MnCoFe4Pt2Pd2Ni2 (Pm)

This crystal was derived from MnFe3PdNi (Pm; itself made from FePd by substitution) by making a 1 + 1 superlattice of Mn and Co (001) planes (on the ordered crystal's own axes), then replacing 33.3% of the Fe by Pt in an ordered pattern.

How was it computed?
PBEsol: plane-wave DFT, gave the structure
HSE06: hybrid DFT, at the PBEsol geometry
MACE-MPA-0: machine-learned potential, relaxed for itself

Computing times, on virtual CPUs of a shared AMD EPYC server
Method | k-points | One run
PBEsol | 12×7×3 | 2.8 min on 2 CPUs
r2SCAN | 12×7×3 | 5.2 min on 2 CPUs
HSE06 | 11×7×3 | 3.1 min on 16 CPUs
MACE-MPA-0 | n/a | under 1 s on 1 CPU
One run is the wall time to compute the 12-atom cell from scratch, at fixed geometry with those k-points, plus any analysis of its bands, orbitals and charges, which differs between methods.

The formation energy's elemental references include antiferromagnetic fcc Mn. HSE06 tends to make a metal's bands too wide and its moments too large, so a GGA is often nearer to measurement. Bulk MnCoFe4Pt2Pd2Ni2 was computed with parallel spins. At its relaxed geometry under PBEsol, the lower of two antiparallel starts ends within 15 meV per magnetic atom, so the true order is left open.

Where are the atoms?
The crystal is monoclinic (Pm). Its primitive cell in POSCAR format:
MnCoFe4Pt2Pd2Ni2
1.0
2.6418 0 0
0 4.4659 0.069
0 -0.0742 12.7779
Co Mn Fe Pt Ni Pd
1 1 4 2 2 2
Direct
0.5 0.5208 0.9978
0.5 0.503 0.4999
0 0.991 0.0036
0 0.9826 0.503
0 0.6709 0.3309
0 0.6547 0.836
0 0.3473 0.1588
0 0.3359 0.6617
0.5 0.8422 0.1643
0.5 0.8355 0.6671
0.5 0.1643 0.337
0.5 0.1517 0.8399

What does the calculation predict?
Method | Formation energy (eV/atom) | Spin moment per atom (μB) | Volume per atom (Å³) | Bulk modulus (GPa)
PBEsol | 0.009 | 1.53 | 12.56 | n/a
HSE06 | n/a | 1.80 | n/a | n/a
MACE-MPA-0 | −0.034 | n/a | 13.31 | 169

It has no band gap in PBEsol. It has none in HSE06 either.

What is known of its stability?
At 0 K, MACE-MPA-0 finds no imaginary vibration at the zone centre. Its PBEsol energy of mixing from MnCoFe6Pd2Ni2 and MnCoPt6Pd2Ni2 in the Pm structure is +14 meV/atom.